Relaxed structures: Cs2TeCl6

In Cs2TeCl6, one Cs atom in 8 was replaced by K, Ba or Tl. All runs used one cell of 36 atoms, in which the atoms and the lattice relaxed.

Cs2TeCl6 (Fm-3m), relaxed in PBE (GPAW):
{"group": "Fm-3m", "cell": {"a": 10.806}, "sites": [["Cl", "24e", 0, 0, 0.2375], ["Cs", "8c", 0.25, 0.25, 0.25], ["Te", "4a", 0, 0, 0]]}

K substituting for Cs in Cs2TeCl6 (Fm-3m), 1 in 8, relaxed in PBE (GPAW):
{"group": "P-43m", "cell": {"a": 10.749}, "sites": [["Cl", "12i", 0.0134, 0.2525, 0.7475], ["Cl", "12i", 0.2546, 0.2546, 0.5092], ["Cs", "1a", 0, 0, 0], ["Cs", "3c", 0, 0.5, 0.5], ["Cs", "3d", 0, 0, 0.5], ["K", "1b", 0.5, 0.5, 0.5], ["Te", "4e", 0.253, 0.253, 0.747]]}

Ba substituting for Cs in Cs2TeCl6 (Fm-3m), 1 in 8, relaxed in PBE (GPAW):
{"group": "P-43m", "cell": {"a": 10.66}, "sites": [["Ba", "1b", 0.5, 0.5, 0.5], ["Cl", "12i", 0.0125, 0.2557, 0.7443], ["Cl", "12i", 0.265, 0.265, 0.5008], ["Cs", "1a", 0, 0, 0], ["Cs", "3c", 0, 0.5, 0.5], ["Cs", "3d", 0, 0, 0.5], ["Te", "4e", 0.2557, 0.2557, 0.7443]]}

Tl substituting for Cs in Cs2TeCl6 (Fm-3m), 1 in 8, relaxed in PBE (GPAW):
{"group": "P-43m", "cell": {"a": 10.747}, "sites": [["Cl", "12i", 0.0136, 0.2526, 0.7474], ["Cl", "12i", 0.2545, 0.2545, 0.5089], ["Cs", "1a", 0, 0, 0], ["Cs", "3c", 0, 0.5, 0.5], ["Cs", "3d", 0, 0, 0.5], ["Te", "4e", 0.2532, 0.2532, 0.7468], ["Tl", "1b", 0.5, 0.5, 0.5]]}
